Relaxed structures: CoSi2

In CoSi2, every Si atom was replaced by Al or Ge. Each began in the structure of CoSi2, and the atoms and the lattice relaxed within its symmetry.

CoSi2 (Fm-3m), relaxed in optB88-vdW (VASP):
{"group": "Fm-3m", "cell": {"a": 5.371}, "sites": [["Co", "4a", 0, 0, 0], ["Si", "8c", 0.25, 0.25, 0.25]]}

CoAl2 (Fm-3m), relaxed in optB88-vdW (VASP):
{"group": "Fm-3m", "cell": {"a": 5.644}, "sites": [["Al", "8c", 0.25, 0.25, 0.25], ["Co", "4a", 0, 0, 0]]}

CoAl2 (Fm-3m), relaxed in SCAN (VASP):
{"group": "Fm-3m", "cell": {"a": 5.58}, "sites": [["Al", "8c", 0.25, 0.25, 0.25], ["Co", "4a", 0, 0, 0]]}

CoAl2 (Fm-3m), relaxed in HISS (our DFT code):
{"group": "Fm-3m", "cell": {"a": 5.565}, "sites": [["Al", "8c", 0.25, 0.25, 0.25], ["Co", "4a", 0, 0, 0]]}

CoAl2 (Fm-3m), relaxed in LDA (CP2K):
{"group": "Fm-3m", "cell": {"a": 5.544}, "sites": [["Al", "8c", 0.25, 0.25, 0.25], ["Co", "4a", 0, 0, 0]]}

CoGe2 (Fm-3m), relaxed in optB88-vdW (VASP):
{"group": "Fm-3m", "cell": {"a": 5.676}, "sites": [["Co", "4a", 0, 0, 0], ["Ge", "8c", 0.25, 0.25, 0.25]]}

CoGe2 (Fm-3m), relaxed in SCAN (VASP):
{"group": "Fm-3m", "cell": {"a": 5.58}, "sites": [["Co", "4a", 0, 0, 0], ["Ge", "8c", 0.25, 0.25, 0.25]]}

CoGe2 (Fm-3m), relaxed in SCAN+rVV10 (VASP):
{"group": "Fm-3m", "cell": {"a": 5.557}, "sites": [["Co", "4a", 0, 0, 0], ["Ge", "8c", 0.25, 0.25, 0.25]]}

CoGe2 (Fm-3m), relaxed in HISS (our DFT code):
{"group": "Fm-3m", "cell": {"a": 5.528}, "sites": [["Co", "4a", 0, 0, 0], ["Ge", "8c", 0.25, 0.25, 0.25]]}

CoGe2 (Fm-3m), held on the lattice of CoSi2, spin-polarized, relaxed in r2SCAN (our DFT code):
{"group": "Fm-3m", "cell": {"a": 5.315}, "sites": [["Co", "4a", 0, 0, 0], ["Ge", "8c", 0.25, 0.25, 0.25]]}

CoGe2 (Fm-3m), held on the lattice of CoSi2, spin-polarized, relaxed in PBEsol (our DFT code):
{"group": "Fm-3m", "cell": {"a": 5.312}, "sites": [["Co", "4a", 0, 0, 0], ["Ge", "8c", 0.25, 0.25, 0.25]]}

CoGe2 (Fm-3m), held on the lattice of CoSi2, spin-polarized, relaxed in optB88-vdW (VASP):
{"group": "Fm-3m", "cell": {"a": 5.371}, "sites": [["Co", "4a", 0, 0, 0], ["Ge", "8c", 0.25, 0.25, 0.25]]}

CoGe2 (Fm-3m), held on the lattice of CoSi2, spin-polarized, relaxed in SCAN (VASP):
{"group": "Fm-3m", "cell": {"a": 5.3}, "sites": [["Co", "4a", 0, 0, 0], ["Ge", "8c", 0.25, 0.25, 0.25]]}

CoGe2 (Fm-3m), held on the lattice of CoSi2, spin-polarized, relaxed in SCAN+rVV10 (VASP):
{"group": "Fm-3m", "cell": {"a": 5.296}, "sites": [["Co", "4a", 0, 0, 0], ["Ge", "8c", 0.25, 0.25, 0.25]]}

CoGe2 (Fm-3m), held on the lattice of CoSi2, spin-polarized, relaxed in LDA (CP2K):
{"group": "Fm-3m", "cell": {"a": 5.274}, "sites": [["Co", "4a", 0, 0, 0], ["Ge", "8c", 0.25, 0.25, 0.25]]}
